Relaxed structures: GeBiSbTe4

Sheets with different numbers of (0001) layers were taken from layered GeBiSbTe4, stacked as in the bulk. Each sheet stands free in vacuum, and its atoms and in-plane lattice relaxed.

GeBiSbTe4 (R3m), relaxed in r2SCAN+rVV10 (VASP):
{"group": "R3m", "cell": {"a": 4.297, "c": 41.792}, "sites": [["Bi", "3a", 0, 0, 0.4226], ["Ge", "3a", 0, 0, 0.9988], ["Sb", "3a", 0, 0, 0.578], ["Te", "3a", 0, 0, 0.1316], ["Te", "3a", 0, 0, 0.2925], ["Te", "3a", 0, 0, 0.7055], ["Te", "3a", 0, 0, 0.871]]}

GeBiSbTe4 (R3m), relaxed in LDA (CP2K):
{"group": "R3m", "cell": {"a": 4.27, "c": 40.35}, "sites": [["Bi", "3a", 0, 0, 0.5756], ["Ge", "3a", 0, 0, 0.001], ["Sb", "3a", 0, 0, 0.4237], ["Te", "3a", 0, 0, 0.1324], ["Te", "3a", 0, 0, 0.2938], ["Te", "3a", 0, 0, 0.7082], ["Te", "3a", 0, 0, 0.8651]]}

A sheet of GeBiSbTe4 (R3m), 1 layer, relaxed in LDA (CP2K):
7
Lattice="4.239 0 0 -2.1195 3.6711 0 0 0 23.9431" pbc="T T F"
Te 0 0 6.564
Bi 2.12 1.224 8.322
Te 0 2.447 10.416
Ge 0 0 12.067
Te 2.12 1.224 13.716
Sb 0 2.447 15.699
Te 0 0 17.385

A sheet of GeBiSbTe4 (R3m), 2 layers, relaxed in LDA (CP2K):
14
Lattice="4.2541 0 0 -2.127 3.6841 0 0 0 37.6644" pbc="T T F"
Te 0 0 6.691
Bi 2.127 1.228 8.44
Te 0 2.456 10.532
Ge 0 0 12.164
Te 2.127 1.228 13.818
Sb 0 2.456 15.788
Te 0 0 17.491
Te 2.127 1.228 20.178
Bi 0 2.456 21.953
Te 0 0 24.036
Ge 2.127 1.228 25.689
Te 0 2.456 27.323
Sb 0 0 29.304
Te 2.127 1.228 30.981
